Relaxed structures: Ba2Ru7O18

In Ba2Ru7O18, one O atom in 18 (site 3 of 9) was replaced by Al or Ge. All runs used one cell of 27 atoms, in which the atoms and the lattice relaxed.

Ba2Ru7O18 (P-1), relaxed in r2SCAN:
{"group": "P-1", "cell": {"a": 6.756, "b": 7.124, "c": 7.537, "alpha": 93.45, "beta": 94.56, "gamma": 115.83}, "sites": [["Ba", "2i", 0.3177, 0.6846, 0.1219], ["O", "2i", 0.081, 0.2682, 0.9173], ["O", "2i", 0.0823, 0.7655, 0.4523], ["O", "2i", 0.0939, 0.5971, 0.7706], ["O", "2i", 0.0959, 0.1339, 0.2496], ["O", "2i", 0.2748, 0.9984, 0.9286], ["O", "2i", 0.2846, 0.1649, 0.6147], ["O", "2i", 0.3244, 0.5135, 0.4847], ["O", "2i", 0.4736, 0.5561, 0.804], ["O", "2i", 0.4892, 0.9069, 0.6655], ["Ru", "1a", 0, 0, 0], ["Ru", "2i", 0.1748, 0.3787, 0.6978], ["Ru", "2i", 0.1997, 0.8717, 0.6854], ["Ru", "2i", 0.385, 0.2751, 0.3854]]}

Ba2Ru7O18 (P-1), relaxed in PBEsol:
{"group": "P-1", "cell": {"a": 6.701, "b": 7.098, "c": 7.5, "alpha": 93.36, "beta": 94.66, "gamma": 115.69}, "sites": [["Ba", "2i", 0.3171, 0.6849, 0.1192], ["O", "2i", 0.0815, 0.27, 0.9181], ["O", "2i", 0.0839, 0.7657, 0.4526], ["O", "2i", 0.0927, 0.1324, 0.2492], ["O", "2i", 0.094, 0.5975, 0.7719], ["O", "2i", 0.2767, 0.9992, 0.9305], ["O", "2i", 0.2853, 0.1651, 0.6159], ["O", "2i", 0.3244, 0.5153, 0.4851], ["O", "2i", 0.4765, 0.5561, 0.8042], ["O", "2i", 0.4929, 0.9084, 0.6669], ["Ru", "1a", 0, 0, 0], ["Ru", "2i", 0.175, 0.3792, 0.6976], ["Ru", "2i", 0.2019, 0.8731, 0.6861], ["Ru", "2i", 0.3828, 0.2752, 0.3859]]}

Al substituting for O (site 3 of 9) in Ba2Ru7O18 (P-1), 1 in 18, relaxed in r2SCAN:
27
Lattice="6.8393 -0.1028 0.0788 -3.2493 6.6652 -0.1616 -0.4108 -0.8877 7.3012" pbc="T T T"
Ru -0.022 0.27 0.112
O 1.666 6.468 0.301
Ba -0.138 4.429 0.907
O 2.001 2.79 0.985
O 4.033 5.055 0.988
O 4.688 2.395 1.5
Ru 4.899 0.643 2.148
Ru 3.334 3.569 2.175
O 2.982 0.281 2.254
Ru 1.747 1.706 2.548
Al -2.922 6.12 2.536
O 2.215 5.308 2.842
O -2.059 4.66 3.163
O 0.444 3.011 3.407
O 5.234 1.172 3.88
O 2.903 2.685 3.862
O 0.938 0.495 4.086
Ru 1.602 4.221 4.511
O 0.134 5.329 4.833
Ru -0.347 1.947 4.986
Ru -1.733 5.082 5.028
O 3.057 4.976 5.541
O -1.601 3.303 5.632
O 1.1 2.888 5.807
Ba 3.294 1.239 6.211
O -0.782 1.048 6.622
O 1.415 -0.653 6.81

Al substituting for O (site 3 of 9) in Ba2Ru7O18 (P-1), 1 in 18, relaxed in PBEsol:
27
Lattice="6.7687 -0.0853 0.0715 -3.1998 6.604 -0.1391 -0.4159 -0.861 7.275" pbc="T T T"
Ru -0.026 0.259 0.129
O 1.643 6.426 0.29
Ba -0.129 4.393 0.878
O 1.977 2.766 0.997
O 3.99 4.987 0.958
O 4.648 2.38 1.496
Ru 4.858 0.627 2.137
Ru 3.313 3.553 2.179
O 2.941 0.26 2.253
Al -2.86 6.093 2.524
Ru 1.732 1.691 2.564
O 2.188 5.263 2.821
O -2.012 4.619 3.146
O 0.442 2.994 3.418
O 5.185 1.171 3.871
O 2.894 2.676 3.874
O 0.938 0.498 4.116
Ru 1.602 4.21 4.493
O 0.139 5.318 4.821
Ru -0.358 1.955 4.987
Ru -1.718 5.101 5.01
O 3.034 5.007 5.514
O -1.594 3.31 5.615
O 1.097 2.891 5.804
Ba 3.26 1.249 6.221
O -0.787 1.08 6.63
O 1.395 -0.624 6.811

Ge substituting for O (site 3 of 9) in Ba2Ru7O18 (P-1), 1 in 18, relaxed in r2SCAN:
27
Lattice="6.9041 0.1179 0.1315 -3.0683 6.4234 0.0603 -0.3829 -0.6032 7.4176" pbc="T T T"
Ru 3.638 6.496 0.211
O 4.799 0.064 0.548
O 3.829 4.639 0.659
Ba 0.043 4.309 1.039
O 2.208 2.664 1.362
O 4.939 2.52 1.818
Ge 0.647 0.16 2.236
Ru 5.143 0.703 2.371
Ru 3.535 3.737 2.36
O 3.281 0.416 2.799
O -2.002 4.981 3.019
O 2.206 5.137 2.963
Ru 2.08 1.825 3.055
O 0.631 3.128 3.714
O 5.58 1.296 4.142
O 3.179 3.114 4.222
O 1.289 0.838 4.661
Ru 1.717 4.44 4.756
O 0.191 5.447 5.043
Ru -0.26 2.089 5.222
Ru -1.676 5.269 5.19
O -1.542 3.423 5.574
O 3.216 5.331 5.618
O 1.113 3.148 6.116
Ba 3.353 1.571 6.574
O -0.724 1.182 6.833
O -1.688 5.808 7.01

Ge substituting for O (site 3 of 9) in Ba2Ru7O18 (P-1), 1 in 18, relaxed in PBEsol:
27
Lattice="6.8584 0.1215 0.1192 -3.0444 6.399 0.0707 -0.3932 -0.5948 7.3696" pbc="T T T"
Ru 3.612 6.479 0.205
O 1.706 6.447 0.591
O 3.837 4.622 0.657
Ba 0.03 4.293 1.03
O 2.189 2.667 1.347
O 4.903 2.506 1.777
Ge 0.644 0.169 2.219
Ru 5.1 0.688 2.335
Ru 3.517 3.726 2.346
O 3.237 0.403 2.754
O 2.193 5.118 2.941
Ru 2.064 1.829 3.045
O -1.981 4.948 3.03
O 0.619 3.124 3.695
O 5.533 1.294 4.094
O 3.166 3.107 4.209
O 1.275 0.849 4.638
Ru 1.708 4.429 4.729
O 0.19 5.446 5.008
Ru -0.273 2.09 5.189
Ru -1.667 5.263 5.158
O -1.546 3.421 5.537
O 3.193 5.332 5.587
O 1.101 3.148 6.088
Ba 3.31 1.575 6.553
O -0.74 1.182 6.791
O -1.679 5.8 6.98
